Relaxed structures: TaW5Mo

Biaxial strain was applied to TaW5Mo in the (001) plane. Positive strain is tensile. Indices refer to the conventional cell of the ordered crystal (Fmm2). The atoms and the rest of the lattice relaxed, so that the only stress is the imposed one.

TaW5Mo (Fmm2), relaxed in PBEsol:
{"group": "Fmm2", "cell": {"a": 3.162, "b": 4.488, "c": 31.305}, "sites": [["Mo", "4a", 0, 0, 0.1426], ["Ta", "4a", 0, 0, 0.8571], ["W", "4a", 0, 0, 0.0012], ["W", "4a", 0, 0, 0.2835], ["W", "4a", 0, 0, 0.4306], ["W", "4a", 0, 0, 0.572], ["W", "4a", 0, 0, 0.713]]}

TaW5Mo (Fmm2), relaxed in HSE06:
{"group": "Fmm2", "cell": {"a": 3.169, "b": 4.506, "c": 31.397}, "sites": [["Mo", "4a", 0, 0, 0.1425], ["Ta", "4a", 0, 0, 0.8571], ["W", "4a", 0, 0, 0.0013], ["W", "4a", 0, 0, 0.2833], ["W", "4a", 0, 0, 0.4308], ["W", "4a", 0, 0, 0.5721], ["W", "4a", 0, 0, 0.7128]]}

TaW5Mo (Fmm2), -1.5% biaxial strain in the (001) plane, relaxed in r2SCAN:
{"group": "Fmm2", "cell": {"a": 3.131, "b": 4.443, "c": 31.872}, "sites": [["Mo", "4a", 0, 0, 0.1425], ["Ta", "4a", 0, 0, 0.8571], ["W", "4a", 0, 0, 0.0013], ["W", "4a", 0, 0, 0.2835], ["W", "4a", 0, 0, 0.4307], ["W", "4a", 0, 0, 0.5719], ["W", "4a", 0, 0, 0.713]]}

TaW5Mo (Fmm2), -1.5% biaxial strain in the (001) plane, relaxed in PBEsol:
{"group": "Fmm2", "cell": {"a": 3.115, "b": 4.42, "c": 31.708}, "sites": [["Mo", "4a", 0, 0, 0.8574], ["Ta", "4a", 0, 0, 0.1429], ["W", "4a", 0, 0, 0.2871], ["W", "4a", 0, 0, 0.428], ["W", "4a", 0, 0, 0.5694], ["W", "4a", 0, 0, 0.7165], ["W", "4a", 0, 0, 0.9987]]}

TaW5Mo (Fmm2), -1.5% biaxial strain in the (001) plane, relaxed in HSE06:
{"group": "Fmm2", "cell": {"a": 3.122, "b": 4.439, "c": 31.822}, "sites": [["Mo", "4a", 0, 0, 0.8575], ["Ta", "4a", 0, 0, 0.1429], ["W", "4a", 0, 0, 0.2873], ["W", "4a", 0, 0, 0.4279], ["W", "4a", 0, 0, 0.5691], ["W", "4a", 0, 0, 0.7167], ["W", "4a", 0, 0, 0.9986]]}

TaW5Mo (Fmm2), -3% biaxial strain in the (001) plane, relaxed in r2SCAN:
{"group": "Fmm2", "cell": {"a": 3.083, "b": 4.376, "c": 32.31}, "sites": [["Mo", "4a", 0, 0, 0.8576], ["Ta", "4a", 0, 0, 0.1429], ["W", "4a", 0, 0, 0.2871], ["W", "4a", 0, 0, 0.4279], ["W", "4a", 0, 0, 0.5693], ["W", "4a", 0, 0, 0.7165], ["W", "4a", 0, 0, 0.9986]]}

TaW5Mo (Fmm2), -3% biaxial strain in the (001) plane, relaxed in PBEsol:
{"group": "Fmm2", "cell": {"a": 3.068, "b": 4.353, "c": 32.146}, "sites": [["Mo", "4a", 0, 0, 0.8575], ["Ta", "4a", 0, 0, 0.1429], ["W", "4a", 0, 0, 0.2872], ["W", "4a", 0, 0, 0.4278], ["W", "4a", 0, 0, 0.5694], ["W", "4a", 0, 0, 0.7165], ["W", "4a", 0, 0, 0.9986]]}

TaW5Mo (Fmm2), -3% biaxial strain in the (001) plane, relaxed in HSE06:
{"group": "Fmm2", "cell": {"a": 3.074, "b": 4.371, "c": 32.245}, "sites": [["Mo", "4a", 0, 0, 0.1424], ["Ta", "4a", 0, 0, 0.8571], ["W", "4a", 0, 0, 0.0015], ["W", "4a", 0, 0, 0.2833], ["W", "4a", 0, 0, 0.4308], ["W", "4a", 0, 0, 0.5723], ["W", "4a", 0, 0, 0.7126]]}

TaW5Mo (Fmm2), -4.5% biaxial strain in the (001) plane, relaxed in r2SCAN:
{"group": "Fmm2", "cell": {"a": 3.036, "b": 4.308, "c": 32.726}, "sites": [["Mo", "4a", 0, 0, 0.8576], ["Ta", "4a", 0, 0, 0.1429], ["W", "4a", 0, 0, 0.2872], ["W", "4a", 0, 0, 0.4279], ["W", "4a", 0, 0, 0.5694], ["W", "4a", 0, 0, 0.7165], ["W", "4a", 0, 0, 0.9986]]}

TaW5Mo (Fmm2), -4.5% biaxial strain in the (001) plane, relaxed in PBEsol:
{"group": "Fmm2", "cell": {"a": 3.02, "b": 4.286, "c": 32.577}, "sites": [["Mo", "4a", 0, 0, 0.1424], ["Ta", "4a", 0, 0, 0.8571], ["W", "4a", 0, 0, 0.0014], ["W", "4a", 0, 0, 0.2836], ["W", "4a", 0, 0, 0.4305], ["W", "4a", 0, 0, 0.5722], ["W", "4a", 0, 0, 0.7128]]}

TaW5Mo (Fmm2), -4.5% biaxial strain in the (001) plane, relaxed in HSE06:
{"group": "Fmm2", "cell": {"a": 3.027, "b": 4.304, "c": 32.628}, "sites": [["Mo", "4a", 0, 0, 0.8576], ["Ta", "4a", 0, 0, 0.1429], ["W", "4a", 0, 0, 0.2875], ["W", "4a", 0, 0, 0.4276], ["W", "4a", 0, 0, 0.5692], ["W", "4a", 0, 0, 0.7168], ["W", "4a", 0, 0, 0.9984]]}

TaW5Mo (Fmm2), -4.5% biaxial strain in the (001) plane, other dimensions held, relaxed in r2SCAN:
{"group": "Fmm2", "cell": {"a": 3.036, "b": 4.308, "c": 31.463}, "sites": [["Mo", "4a", 0, 0, 0.8575], ["Ta", "4a", 0, 0, 0.1429], ["W", "4a", 0, 0, 0.287], ["W", "4a", 0, 0, 0.4279], ["W", "4a", 0, 0, 0.5696], ["W", "4a", 0, 0, 0.7162], ["W", "4a", 0, 0, 0.9988]]}

TaW5Mo (Fmm2), -4.5% biaxial strain in the (001) plane, other dimensions held, relaxed in PBEsol:
{"group": "Fmm2", "cell": {"a": 3.02, "b": 4.286, "c": 31.305}, "sites": [["Mo", "4a", 0, 0, 0.1426], ["Ta", "4a", 0, 0, 0.8571], ["W", "4a", 0, 0, 0.0012], ["W", "4a", 0, 0, 0.2838], ["W", "4a", 0, 0, 0.4303], ["W", "4a", 0, 0, 0.5722], ["W", "4a", 0, 0, 0.7129]]}

TaW5Mo (Fmm2), -4.5% biaxial strain in the (001) plane, other dimensions held, relaxed in HSE06:
{"group": "Fmm2", "cell": {"a": 3.027, "b": 4.304, "c": 31.397}, "sites": [["Mo", "4a", 0, 0, 0.8575], ["Ta", "4a", 0, 0, 0.1429], ["W", "4a", 0, 0, 0.2872], ["W", "4a", 0, 0, 0.4277], ["W", "4a", 0, 0, 0.5695], ["W", "4a", 0, 0, 0.7164], ["W", "4a", 0, 0, 0.9987]]}
